Relaxed structures: CrRu2

Films of CrRu2 with (10-10) faces were cut to different thicknesses. Each has the bulk's composition, and bare surfaces. The in-plane lattice was held at the bulk's, and all atoms relaxed.

The (10-10) surface of CrRu2 (P63/mmc), 3.6 Å film, relaxed in PBEsol (GPAW):
6
Lattice="4.1122 0 0 0 5.2371 0 0 0 15.3734" pbc="T T F"
Ru 0 3.928 6.546
Cr 0 1.309 6.741
Ru 2.056 0 7.687
Ru 2.056 2.619 7.687
Cr 0 3.928 8.632
Ru 0 1.309 8.827

The (10-10) surface of CrRu2 (P63/mmc), 7.1 Å film, spin-polarized, relaxed in PBEsol (GPAW):
12
Lattice="4.1122 0 0 0 5.2371 0 0 0 18.9335" pbc="T T F"
Cr 0 1.309 6.584
Ru 0 3.928 6.597
Ru 2.056 0.017 7.692
Ru 2.056 2.602 7.692
Cr 0 3.928 8.842
Ru 0 1.309 8.906
Ru 2.056 3.928 10.027
Cr 2.056 1.309 10.092
Ru 0 2.635 11.242
Ru 0 5.22 11.242
Ru 2.056 1.309 12.337
Cr 2.056 3.928 12.349

The (10-10) surface of CrRu2 (P63/mmc), 10.7 Å film, spin-polarized, relaxed in PBEsol (GPAW):
18
Lattice="4.1122 0 0 0 5.2371 0 0 0 22.4937" pbc="T T F"
Cr 0 1.309 6.563
Ru 0 3.928 6.586
Ru 2.056 0.017 7.723
Ru 2.056 2.601 7.723
Cr 0 3.928 8.818
Ru 0 1.309 8.885
Ru 2.056 3.928 10.042
Cr 2.056 1.309 10.057
Ru 0 0 11.247
Ru 0 2.619 11.247
Cr 2.056 3.928 12.437
Ru 2.056 1.309 12.452
Ru 0 3.928 13.608
Cr 0 1.309 13.676
Ru 2.056 2.636 14.77
Ru 2.056 5.22 14.77
Ru 0 1.309 15.907
Cr 0 3.928 15.931

The (10-10) surface of CrRu2 (P63/mmc), 14.2 Å film, spin-polarized, relaxed in PBEsol (GPAW):
24
Lattice="4.1122 0 0 0 5.2371 0 0 0 26.0538" pbc="T T F"
Cr 0 1.309 6.558
Ru 0 3.928 6.584
Ru 2.056 0.017 7.72
Ru 2.056 2.602 7.72
Cr 0 3.928 8.809
Ru 0 1.309 8.885
Cr 2.056 1.309 10.043
Ru 2.056 3.928 10.044
Ru 0 2.622 11.268
Ru 0 5.233 11.268
Ru 2.056 1.309 12.432
Cr 2.056 3.928 12.432
Cr 0 1.309 13.622
Ru 0 3.928 13.622
Ru 2.056 0.004 14.786
Ru 2.056 2.615 14.786
Ru 0 1.309 16.009
Cr 0 3.928 16.01
Cr 2.056 1.309 17.245
Ru 2.056 3.928 17.168
Ru 0 2.635 18.334
Ru 0 5.22 18.334
Ru 2.056 1.309 19.47
Cr 2.056 3.928 19.496
